Relaxed structures: BiSb3Se4Te2

In BiSb3Se4Te2, every Bi atom was replaced by Sc or As. Each began in the structure of BiSb3Se4Te2, and the atoms and the lattice relaxed within its symmetry.

BiSb3Se4Te2 (Pm), relaxed in rVV10 (our DFT code):
{"group": "Pm", "cell": {"a": 7.372, "b": 4.241, "c": 10.105, "beta": 103.91}, "sites": [["Bi", "1b", 0.8982, 0.5, 0.2064], ["Sb", "1a", 0.4137, 0, 0.227], ["Sb", "1a", 0.6064, 0, 0.7969], ["Sb", "1b", 0.0894, 0.5, 0.7694], ["Se", "1a", 0.2065, 0, 0.6246], ["Se", "1a", 0.7794, 0, 0.3735], ["Se", "1b", 0.2978, 0.5, 0.3745], ["Se", "1b", 0.7135, 0.5, 0.6342], ["Te", "1a", 0.0003, 0, 0.9943], ["Te", "1b", 0.4948, 0.5, 0.9991]]}

BiSb3Se4Te2 (Pm), relaxed in LDA (VASP):
{"group": "Pm", "cell": {"a": 7.144, "b": 4.112, "c": 9.727, "beta": 104.11}, "sites": [["Bi", "1b", 0.9021, 0.5, 0.2129], ["Sb", "1a", 0.4096, 0, 0.2212], ["Sb", "1a", 0.5991, 0, 0.7893], ["Sb", "1b", 0.0919, 0.5, 0.7756], ["Se", "1a", 0.2081, 0, 0.6217], ["Se", "1a", 0.7822, 0, 0.3805], ["Se", "1b", 0.301, 0.5, 0.3788], ["Se", "1b", 0.7096, 0.5, 0.6276], ["Te", "1a", 0.0023, 0, 0.9942], ["Te", "1b", 0.4943, 0.5, 0.9982]]}

BiSb3Se4Te2 (Pm), relaxed in vdW-DF3-opt1 (Quantum ESPRESSO):
{"group": "Pm", "cell": {"a": 7.212, "b": 4.154, "c": 9.921, "beta": 103.92}, "sites": [["Bi", "1b", 0.9004, 0.5, 0.2092], ["Sb", "1a", 0.4107, 0, 0.2217], ["Sb", "1a", 0.6019, 0, 0.7934], ["Sb", "1b", 0.0912, 0.5, 0.775], ["Se", "1a", 0.2085, 0, 0.6252], ["Se", "1a", 0.7809, 0, 0.3754], ["Se", "1b", 0.2988, 0.5, 0.3749], ["Se", "1b", 0.7114, 0.5, 0.632], ["Te", "1a", 0.0019, 0, 0.9944], ["Te", "1b", 0.4944, 0.5, 0.9988]]}

BiSb3Se4Te2 (Pm), relaxed in r2SCAN+rVV10 (our DFT code):
{"group": "Pm", "cell": {"a": 7.212, "b": 4.136, "c": 10.202, "beta": 103.48}, "sites": [["Bi", "1b", 0.8946, 0.5, 0.1989], ["Sb", "1a", 0.4128, 0, 0.2225], ["Sb", "1a", 0.611, 0, 0.8054], ["Sb", "1b", 0.0903, 0.5, 0.773], ["Se", "1a", 0.2078, 0, 0.6338], ["Se", "1a", 0.7739, 0, 0.3636], ["Se", "1b", 0.2962, 0.5, 0.3647], ["Se", "1b", 0.7179, 0.5, 0.6447], ["Te", "1a", 0.0011, 0, 0.9939], ["Te", "1b", 0.4945, 0.5, 0.9994]]}

BiSb3Se4Te2 (Pm), relaxed in HSE06+D3(BJ) (VASP):
{"group": "Pm", "cell": {"a": 7.073, "b": 4.069, "c": 9.815, "beta": 103.87}, "sites": [["Bi", "1b", 0.8982, 0.5, 0.2055], ["Sb", "1a", 0.4122, 0, 0.2238], ["Sb", "1a", 0.6052, 0, 0.7975], ["Sb", "1b", 0.0904, 0.5, 0.7725], ["Se", "1a", 0.2073, 0, 0.6258], ["Se", "1a", 0.7793, 0, 0.3741], ["Se", "1b", 0.2998, 0.5, 0.3739], ["Se", "1b", 0.7119, 0.5, 0.6349], ["Te", "1a", 0.0033, 0, 0.9933], ["Te", "1b", 0.4923, 0.5, 0.9987]]}

BiSb3Se4Te2 (Pm), relaxed in rev-vdW-DF2 (CP2K):
{"group": "Pm", "cell": {"a": 7.363, "b": 4.236, "c": 9.999, "beta": 104.09}, "sites": [["Bi", "1b", 0.899, 0.5, 0.208], ["Sb", "1a", 0.4133, 0, 0.2258], ["Sb", "1a", 0.6047, 0, 0.7953], ["Sb", "1b", 0.0892, 0.5, 0.7706], ["Se", "1a", 0.2064, 0, 0.6227], ["Se", "1a", 0.781, 0, 0.3762], ["Se", "1b", 0.2988, 0.5, 0.3767], ["Se", "1b", 0.712, 0.5, 0.6313], ["Te", "1a", 0.0006, 0, 0.9944], ["Te", "1b", 0.4951, 0.5, 0.999]]}

ScSb3Se4Te2 (Pm), relaxed in r2SCAN+D3(BJ) (our DFT code):
{"group": "Pm", "cell": {"a": 7.11, "b": 4.061, "c": 10.084, "beta": 103.86}, "sites": [["Sb", "1a", 0.4062, 0, 0.2148], ["Sb", "1a", 0.6036, 0, 0.7985], ["Sb", "1b", 0.096, 0.5, 0.7888], ["Sc", "1b", 0.8978, 0.5, 0.2029], ["Se", "1a", 0.2132, 0, 0.642], ["Se", "1a", 0.7912, 0, 0.3418], ["Se", "1b", 0.2701, 0.5, 0.3528], ["Se", "1b", 0.7167, 0.5, 0.6421], ["Te", "1a", 0.995, 0, 0.0102], ["Te", "1b", 0.5102, 0.5, 0.0061]]}

ScSb3Se4Te2 (Pm), relaxed in rVV10 (our DFT code):
{"group": "Pm", "cell": {"a": 7.262, "b": 4.151, "c": 10.051, "beta": 104.2}, "sites": [["Sb", "1a", 0.4051, 0, 0.2182], ["Sb", "1a", 0.6002, 0, 0.7901], ["Sb", "1b", 0.0959, 0.5, 0.7863], ["Sc", "1b", 0.8999, 0.5, 0.209], ["Se", "1a", 0.2107, 0, 0.6339], ["Se", "1a", 0.7971, 0, 0.3479], ["Se", "1b", 0.2691, 0.5, 0.3609], ["Se", "1b", 0.7146, 0.5, 0.6328], ["Te", "1a", 0.9945, 0, 0.013], ["Te", "1b", 0.5129, 0.5, 0.0078]]}

ScSb3Se4Te2 (Pm), relaxed in vdW-DF3-opt1 (Quantum ESPRESSO):
{"group": "Pm", "cell": {"a": 7.12, "b": 4.066, "c": 9.907, "beta": 104.15}, "sites": [["Sb", "1a", 0.405, 0, 0.2172], ["Sb", "1a", 0.6002, 0, 0.7912], ["Sb", "1b", 0.0968, 0.5, 0.7883], ["Sc", "1b", 0.8998, 0.5, 0.2078], ["Se", "1a", 0.2112, 0, 0.6337], ["Se", "1a", 0.7972, 0, 0.3484], ["Se", "1b", 0.2692, 0.5, 0.3612], ["Se", "1b", 0.7137, 0.5, 0.6328], ["Te", "1a", 0.9951, 0, 0.0119], ["Te", "1b", 0.5117, 0.5, 0.0075]]}

ScSb3Se4Te2 (Pm), relaxed in r2SCAN+rVV10 (our DFT code):
{"group": "Pm", "cell": {"a": 7.117, "b": 4.065, "c": 10.098, "beta": 103.85}, "sites": [["Sb", "1a", 0.4062, 0, 0.2148], ["Sb", "1a", 0.6036, 0, 0.7985], ["Sb", "1b", 0.0959, 0.5, 0.7888], ["Sc", "1b", 0.8978, 0.5, 0.2028], ["Se", "1a", 0.2133, 0, 0.6419], ["Se", "1a", 0.7913, 0, 0.3419], ["Se", "1b", 0.2701, 0.5, 0.3529], ["Se", "1b", 0.7166, 0.5, 0.642], ["Te", "1a", 0.9951, 0, 0.0102], ["Te", "1b", 0.5102, 0.5, 0.0061]]}

ScSb3Se4Te2 (Pm), relaxed in HSE06+D3(BJ) (VASP):
{"group": "Pm", "cell": {"a": 6.984, "b": 3.995, "c": 9.777, "beta": 104.01}, "sites": [["Sb", "1a", 0.4075, 0, 0.2189], ["Sb", "1a", 0.6021, 0, 0.7944], ["Sb", "1b", 0.0951, 0.5, 0.7852], ["Sc", "1b", 0.8985, 0.5, 0.2052], ["Se", "1a", 0.2109, 0, 0.6334], ["Se", "1a", 0.7942, 0, 0.3512], ["Se", "1b", 0.2733, 0.5, 0.362], ["Se", "1b", 0.7133, 0.5, 0.634], ["Te", "1a", 0.9965, 0, 0.0096], ["Te", "1b", 0.5086, 0.5, 0.006]]}

ScSb3Se4Te2 (Pm), relaxed in rev-vdW-DF2 (CP2K):
{"group": "Pm", "cell": {"a": 7.242, "b": 4.133, "c": 9.987, "beta": 104.33}, "sites": [["Sb", "1a", 0.4056, 0, 0.2186], ["Sb", "1a", 0.6, 0, 0.7904], ["Sb", "1b", 0.096, 0.5, 0.7871], ["Sc", "1b", 0.8991, 0.5, 0.2071], ["Se", "1a", 0.2102, 0, 0.6325], ["Se", "1a", 0.7998, 0, 0.3482], ["Se", "1b", 0.2672, 0.5, 0.3618], ["Se", "1b", 0.7136, 0.5, 0.631], ["Te", "1a", 0.9943, 0, 0.0145], ["Te", "1b", 0.5142, 0.5, 0.0088]]}

AsSb3Se4Te2 (Pm), relaxed in rVV10 (our DFT code):
{"group": "Pm", "cell": {"a": 7.246, "b": 4.149, "c": 10.027, "beta": 103.49}, "sites": [["As", "1b", 0.9235, 0.5, 0.2385], ["Sb", "1a", 0.3897, 0, 0.1988], ["Sb", "1a", 0.5883, 0, 0.761], ["Sb", "1b", 0.1142, 0.5, 0.8096], ["Se", "1a", 0.2122, 0, 0.6344], ["Se", "1a", 0.8028, 0, 0.3647], ["Se", "1b", 0.2651, 0.5, 0.3671], ["Se", "1b", 0.7057, 0.5, 0.6137], ["Te", "1a", 0.9917, 0, 0.0116], ["Te", "1b", 0.5069, 0.5, 0.0007]]}

AsSb3Se4Te2 (Pm), relaxed in LDA (VASP):
{"group": "Pm", "cell": {"a": 7.005, "b": 4.022, "c": 9.597, "beta": 103.98}, "sites": [["As", "1b", 0.9169, 0.5, 0.2258], ["Sb", "1a", 0.4003, 0, 0.2095], ["Sb", "1a", 0.5926, 0, 0.7727], ["Sb", "1b", 0.1044, 0.5, 0.7989], ["Se", "1a", 0.2053, 0, 0.626], ["Se", "1a", 0.8042, 0, 0.3661], ["Se", "1b", 0.2687, 0.5, 0.3731], ["Se", "1b", 0.7062, 0.5, 0.6124], ["Te", "1a", 0.9909, 0, 0.0129], ["Te", "1b", 0.5104, 0.5, 0.0026]]}

AsSb3Se4Te2 (Pm), relaxed in vdW-DF3-opt1 (Quantum ESPRESSO):
{"group": "Pm", "cell": {"a": 7.081, "b": 4.065, "c": 9.807, "beta": 103.69}, "sites": [["As", "1b", 0.9195, 0.5, 0.2288], ["Sb", "1a", 0.3965, 0, 0.204], ["Sb", "1a", 0.591, 0, 0.7692], ["Sb", "1b", 0.1088, 0.5, 0.8049], ["Se", "1a", 0.2079, 0, 0.6315], ["Se", "1a", 0.8027, 0, 0.3634], ["Se", "1b", 0.2672, 0.5, 0.369], ["Se", "1b", 0.7063, 0.5, 0.615], ["Te", "1a", 0.9905, 0, 0.0126], ["Te", "1b", 0.5095, 0.5, 0.0015]]}

AsSb3Se4Te2 (Pm), relaxed in r2SCAN+rVV10 (our DFT code):
{"group": "Pm", "cell": {"a": 7.11, "b": 4.036, "c": 10.119, "beta": 103.13}, "sites": [["As", "1b", 0.9216, 0.5, 0.2338], ["Sb", "1a", 0.384, 0, 0.192], ["Sb", "1a", 0.5899, 0, 0.765], ["Sb", "1b", 0.1191, 0.5, 0.8172], ["Se", "1a", 0.2181, 0, 0.6447], ["Se", "1a", 0.8031, 0, 0.3553], ["Se", "1b", 0.2584, 0.5, 0.3575], ["Se", "1b", 0.7062, 0.5, 0.6221], ["Te", "1a", 0.9929, 0, 0.012], ["Te", "1b", 0.5068, 0.5, 0.0003]]}

AsSb3Se4Te2 (Pm), relaxed in HSE06+D3(BJ) (VASP):
{"group": "Pm", "cell": {"a": 6.946, "b": 3.97, "c": 9.738, "beta": 103.5}, "sites": [["As", "1b", 0.9203, 0.5, 0.2331], ["Sb", "1a", 0.3897, 0, 0.1983], ["Sb", "1a", 0.591, 0, 0.7648], ["Sb", "1b", 0.1142, 0.5, 0.8113], ["Se", "1a", 0.2112, 0, 0.6359], ["Se", "1a", 0.8033, 0, 0.362], ["Se", "1b", 0.2642, 0.5, 0.3663], ["Se", "1b", 0.706, 0.5, 0.6143], ["Te", "1a", 0.9892, 0, 0.0131], ["Te", "1b", 0.5111, 0.5, 0.0009]]}

AsSb3Se4Te2 (Pm), relaxed in rev-vdW-DF2 (CP2K):
{"group": "Pm", "cell": {"a": 7.222, "b": 4.14, "c": 9.901, "beta": 103.69}, "sites": [["As", "1b", 0.9222, 0.5, 0.2338], ["Sb", "1a", 0.3931, 0, 0.2024], ["Sb", "1a", 0.5888, 0, 0.7642], ["Sb", "1b", 0.1115, 0.5, 0.8071], ["Se", "1a", 0.2094, 0, 0.631], ["Se", "1a", 0.8046, 0, 0.3646], ["Se", "1b", 0.2652, 0.5, 0.3697], ["Se", "1b", 0.7057, 0.5, 0.6125], ["Te", "1a", 0.9918, 0, 0.0128], ["Te", "1b", 0.5076, 0.5, 0.0016]]}
